Relaxed structures: LaBiAl2O6

In LaBiAl2O6, every Al atom was replaced by Sc or Ga. Each began in the structure of LaBiAl2O6, and the atoms and the lattice relaxed within its symmetry.

LaBiGa2O6 (P-3m1), unstable to distortion according to a learned potential, relaxed in PBEsol (VASP):
{"group": "P-3m1", "cell": {"a": 3.709, "c": 11.521}, "sites": [["Bi", "1a", 0, 0, 0], ["Ga", "2d", "1/3", "2/3", 0.2498], ["La", "1b", 0, 0, 0.5], ["O", "2c", 0, 0, 0.2504], ["O", "2d", "1/3", "2/3", 0.0895], ["O", "2d", "1/3", "2/3", 0.4102]]}

LaBiGa2O6 (P-3m1), held on the lattice of LaBiAl2O6, relaxed in PBEsol (VASP):
{"group": "P-3m1", "cell": {"a": 3.615, "c": 11.575}, "sites": [["Bi", "1a", 0, 0, 0], ["Ga", "2d", "1/3", "2/3", 0.25], ["La", "1b", 0, 0, 0.5], ["O", "2c", 0, 0, 0.2507], ["O", "2d", "1/3", "2/3", 0.091], ["O", "2d", "1/3", "2/3", 0.4089]]}
